Crystal record: WHfS4 (Pmma)

WHfS4 was derived from WSnS4 (Pmma; itself made from WS2 by substitution) by replacing Sn by Hf.

GPAW relaxed the cell in PBE+D3(BJ), with GPAW's PBE PAW data sets, plane waves to 550 eV, Gaussian smearing of 0.1 eV, D3(BJ) dispersion. A copy was also relaxed with LDA (our DFT code).

Computing times, on virtual CPUs of a shared Intel Xeon (Granite Rapids) server
Method | k-points | One run
PBE+D3(BJ) (GPAW) | 3×10×5 | not given
LDA (our DFT code) | 3×10×5 | 40 s on 1 CPU
r2SCAN (our DFT code) | 3×10×5 | 98 s on 1 CPU
One run is the wall time to compute the 12-atom cell from scratch, at fixed geometry with those k-points, plus any analysis of its bands, orbitals and charges, which differs between methods.

The density of states is a broadened average over interpolated bands, and can be 20% or more from the value at the Fermi level itself. The formation energy's elemental references include the S8 molecule.

Formation energy (eV/atom): PBE+D3(BJ) gives −1.113, LDA gives −1.157
Volume per atom (Å³): PBE+D3(BJ) gives 19.18, LDA gives 18.53
Density of states within 0.4 eV of E_F (states/eV per atom): PBE+D3(BJ) gives 0.49, LDA gives 0.50

It has no band gap in PBE+D3(BJ), and the states at the Fermi level are mainly W d and S p.

The crystal is orthorhombic, Pmma (No. 51), with a = 11.984 Å, b = 3.290 Å, c = 5.837 Å. Its sites are S 4j (0.1170, 1/2, 0.655), 4i (0.1216, 0, 0.183); Hf 2e (3/4, 0, 0.170); W 2f (1/4, 1/2, 0.338).